Relaxed structures: Cd2Hg2S3Se

In Cd2Hg2S3Se, every Cd atom was replaced by Mg, Mn, Zn or Pb. Each began in the structure of Cd2Hg2S3Se, and the atoms and the lattice relaxed within its symmetry.

Cd2Hg2S3Se (R3m), relaxed in r2SCAN+rVV10:
{"group": "R3m", "cell": {"a": 4.2, "c": 41.035}, "sites": [["Cd", "3a", 0, 0, 0.0024], ["Cd", "3a", 0, 0, 0.4988], ["Hg", "3a", 0, 0, 0.2475], ["Hg", "3a", 0, 0, 0.7509], ["S", "3a", 0, 0, 0.0641], ["S", "3a", 0, 0, 0.5607], ["S", "3a", 0, 0, 0.8133], ["Se", "3a", 0, 0, 0.3122]]}

Pb2Hg2S3Se (R3m), unstable to distortion according to a learned potential, relaxed in r2SCAN+rVV10:
{"group": "R3m", "cell": {"a": 4.199, "c": 48.157}, "sites": [["Hg", "3a", 0, 0, 0.2475], ["Hg", "3a", 0, 0, 0.7506], ["Pb", "3a", 0, 0, 0.0034], ["Pb", "3a", 0, 0, 0.5005], ["S", "3a", 0, 0, 0.0695], ["S", "3a", 0, 0, 0.5665], ["S", "3a", 0, 0, 0.8065], ["Se", "3a", 0, 0, 0.3055]]}

Mg2Hg2S3Se (R3m), held on the lattice of Cd2Hg2S3Se, relaxed in PBE:
{"group": "R3m", "cell": {"a": 4.264, "c": 41.698}, "sites": [["Hg", "3a", 0, 0, 0.248], ["Hg", "3a", 0, 0, 0.7515], ["Mg", "3a", 0, 0, 0.0019], ["Mg", "3a", 0, 0, 0.4987], ["S", "3a", 0, 0, 0.0623], ["S", "3a", 0, 0, 0.559], ["S", "3a", 0, 0, 0.8147], ["Se", "3a", 0, 0, 0.3139]]}
